Relaxed structures: Cd2SSe

In Cd2SSe, one S atom in 8 was replaced by P, As or I. All runs used one cell of 32 atoms, in which the atoms and the lattice relaxed.

Cd2SSe (P-4m2), relaxed in r2SCAN+D3(BJ):
{"group": "P-4m2", "cell": {"a": 4.225, "c": 5.971}, "sites": [["Cd", "2g", 0, 0.5, 0.2621], ["S", "1c", 0.5, 0.5, 0.5], ["Se", "1a", 0, 0, 0]]}

P substituting for S in Cd2SSe (P-4m2), 1 in 8, relaxed in r2SCAN:
{"group": "I-42m", "cell": {"a": 12.013, "c": 11.998}, "sites": [["Cd", "8i", 0.1233, 0.1233, 0.1144], ["Cd", "8i", 0.124, 0.124, 0.621], ["Cd", "16j", 0.1247, 0.374, 0.8815], ["P", "2a", 0, 0, 0], ["S", "2b", 0, 0, 0.5], ["S", "4c", 0, 0.5, 0], ["S", "8i", 0.2483, 0.2483, 0.5009], ["Se", "16j", 0.0014, 0.2504, 0.2498]]}

P substituting for S in Cd2SSe (P-4m2), 1 in 8, relaxed in PBEsol:
{"group": "I-42m", "cell": {"a": 11.902, "c": 11.9}, "sites": [["Cd", "8i", 0.1233, 0.1233, 0.1145], ["Cd", "8i", 0.1241, 0.1241, 0.6208], ["Cd", "16j", 0.1247, 0.3739, 0.8816], ["P", "2a", 0, 0, 0], ["S", "2b", 0, 0, 0.5], ["S", "4c", 0, 0.5, 0], ["S", "8i", 0.2485, 0.2485, 0.501], ["Se", "16j", 0.0015, 0.2504, 0.2498]]}

P substituting for S in Cd2SSe (P-4m2), 1 in 8, relaxed in r2SCAN+D3(BJ):
{"group": "I-42m", "cell": {"a": 11.951, "c": 11.931}, "sites": [["Cd", "8i", 0.1235, 0.1235, 0.1142], ["Cd", "8i", 0.1239, 0.1239, 0.6213], ["Cd", "16j", 0.1247, 0.3739, 0.8816], ["P", "2a", 0, 0, 0], ["S", "2b", 0, 0, 0.5], ["S", "4c", 0, 0.5, 0], ["S", "8i", 0.2482, 0.2482, 0.5011], ["Se", "16j", 0.0016, 0.2505, 0.2497]]}

As substituting for S in Cd2SSe (P-4m2), 1 in 8, relaxed in r2SCAN:
{"group": "I-42m", "cell": {"a": 12.047, "c": 12.01}, "sites": [["As", "2a", 0, 0, 0], ["Cd", "8i", 0.1233, 0.1233, 0.6214], ["Cd", "8i", 0.1276, 0.1276, 0.1174], ["Cd", "16j", 0.1246, 0.3744, 0.8818], ["S", "2b", 0, 0, 0.5], ["S", "4c", 0, 0.5, 0], ["S", "8i", 0.2468, 0.2468, 0.5003], ["Se", "16j", 0.0009, 0.2512, 0.2502]]}

As substituting for S in Cd2SSe (P-4m2), 1 in 8, relaxed in PBEsol:
{"group": "I-42m", "cell": {"a": 11.934, "c": 11.916}, "sites": [["As", "2a", 0, 0, 0], ["Cd", "8i", 0.1234, 0.1234, 0.6211], ["Cd", "8i", 0.1276, 0.1276, 0.1176], ["Cd", "16j", 0.1245, 0.3743, 0.8819], ["S", "2b", 0, 0, 0.5], ["S", "4c", 0, 0.5, 0], ["S", "8i", 0.247, 0.247, 0.5003], ["Se", "16j", 0.0009, 0.2512, 0.2503]]}

As substituting for S in Cd2SSe (P-4m2), 1 in 8, relaxed in r2SCAN+D3(BJ):
{"group": "I-42m", "cell": {"a": 11.984, "c": 11.943}, "sites": [["As", "2a", 0, 0, 0], ["Cd", "8i", 0.1231, 0.1231, 0.6216], ["Cd", "8i", 0.1277, 0.1277, 0.1172], ["Cd", "16j", 0.1246, 0.3743, 0.8819], ["S", "2b", 0, 0, 0.5], ["S", "4c", 0, 0.5, 0], ["S", "8i", 0.2466, 0.2466, 0.5004], ["Se", "16j", 0.001, 0.2512, 0.2501]]}

I substituting for S in Cd2SSe (P-4m2), 1 in 8, relaxed in r2SCAN:
{"group": "I-42m", "cell": {"a": 12.168, "c": 12.129}, "sites": [["Cd", "8i", 0.1223, 0.1223, 0.6189], ["Cd", "8i", 0.1467, 0.1467, 0.139], ["Cd", "16j", 0.1236, 0.3763, 0.3832], ["I", "2a", 0, 0, 0], ["S", "2b", 0, 0, 0.5], ["S", "4c", 0, 0.5, 0], ["S", "8i", 0.2456, 0.2456, 0.498], ["Se", "16j", 0.0023, 0.2532, 0.7478]]}

I substituting for S in Cd2SSe (P-4m2), 1 in 8, relaxed in PBEsol:
{"group": "I-42m", "cell": {"a": 12.056, "c": 12.018}, "sites": [["Cd", "8i", 0.1224, 0.1224, 0.6188], ["Cd", "8i", 0.146, 0.146, 0.138], ["Cd", "16j", 0.1235, 0.3761, 0.3832], ["I", "2a", 0, 0, 0], ["S", "2b", 0, 0, 0.5], ["S", "4c", 0, 0.5, 0], ["S", "8i", 0.2456, 0.2456, 0.4979], ["Se", "16j", 0.0024, 0.2532, 0.7479]]}

I substituting for S in Cd2SSe (P-4m2), 1 in 8, relaxed in r2SCAN+D3(BJ):
{"group": "I-42m", "cell": {"a": 12.102, "c": 12.06}, "sites": [["Cd", "8i", 0.1224, 0.1224, 0.6188], ["Cd", "8i", 0.1466, 0.1466, 0.1387], ["Cd", "16j", 0.1234, 0.3761, 0.3832], ["I", "2a", 0, 0, 0], ["S", "2b", 0, 0, 0.5], ["S", "4c", 0, 0.5, 0], ["S", "8i", 0.2456, 0.2456, 0.4977], ["Se", "16j", 0.0026, 0.2531, 0.7479]]}
